Crystal record: Ta5In3 (Im-3m)

Ta5In3 was modelled from Ti (Im-3m) by replacing Ti by Ta, then replacing 37.5% of the Ta by In in an ordered pattern.

The geometry is from PBEsol (GPAW, 550 eV cutoff) under symmetry constraints. Values from the machine-learned potential PET-OMAD-S follow a separate relaxation.

Computing times, on virtual CPUs of a shared server
Method | k-points | One run
PBEsol (GPAW) | 8×8×8 | 1.8 min on 2 CPUs
PET-OMAD-S | n/a | under 1 s on 1 CPU
One run is the wall time to compute the 8-atom cell from scratch, at fixed geometry with those k-points, plus any analysis of its bands, orbitals and charges, which differs between methods.

A machine-learned potential finds that this structure, once disturbed, distorts and gains at least 141 meV per atom. The density of states is a broadened average over interpolated bands, and can be 20% or more from the value at the Fermi level itself.

Cubic, Im-3m (No. 229), with a = 6.662 Å
Ta 8c (1/4, 1/4, 1/4), 2a (0, 0, 0)
In 6b (0, 0, 1/2)

Method | Formation energy (eV/atom) | Volume per atom (Å³) | Density of states within 0.4 eV of E_F (states/eV per atom)
PBEsol | 0.286 | 18.48 | 0.98
PET-OMAD-S | 0.281 | 18.48 | n/a

It has no band gap in PBEsol, and the states at the Fermi level are mainly Ta d.

At 0 K, PET-OMAD-S finds it unstable against strain. In PBEsol it is unstable against its elements.